Crystal record: Li2CaSnO4 (P-3m1)

This crystal was built from Li2CdSnO4 (P-3m1; itself made from NaCoO2 by substitution) by replacing Cd by Ca.

How was it computed?
PBE+D3(BJ): plane-wave DFT (VASP), gave the structure

Computing times, on virtual CPUs of a shared server
Method | k-points | One run
PBE+D3(BJ) (VASP) | 13×13×3 | 2.7 min on 1 CPU
r2SCAN+D3(BJ) (VASP) | 13×13×3 | 5.2 min on 2 CPUs
One run is the wall time to compute the 8-atom cell from scratch, at fixed geometry with those k-points, plus any analysis of its bands, orbitals and charges, which differs between methods.

A machine-learned potential finds that this structure, once disturbed, distorts and gains at least 82 meV per atom. The density of states is a broadened average over interpolated bands, and can be 20% or more from the value at the Fermi level itself. The orbitals' densities at the program's own Fermi level add up to more than the PBE+D3(BJ) density of states. Two such values in three are over 10% too low, and some by half.

Where are the atoms?
data_Li2CaSnO4
_symmetry_space_group_name_H-M 'P-3m1'
_symmetry_Int_Tables_number 164
_cell_length_a 3.223
_cell_length_b 3.223
_cell_length_c 11.437
_cell_angle_alpha 90
_cell_angle_beta 90
_cell_angle_gamma 120
loop_
_atom_site_label
_atom_site_fract_x
_atom_site_fract_y
_atom_site_fract_z
Li1 0.6667 0.3333 0.1886
O1 0.3333 0.6667 0.4093
O2 0.3333 0.6667 0.1252
Ca1 0 0 0
Sn1 0 0 0.5

What does the calculation predict?
Formation energy (eV/atom): PBE+D3(BJ) gives −1.996
Volume per atom (Å³): PBE+D3(BJ) gives 12.86
Density of states at E_F (states/eV per atom): PBE+D3(BJ) gives 0.15

It has no band gap in PBE+D3(BJ), and the states at the Fermi level are mainly O p.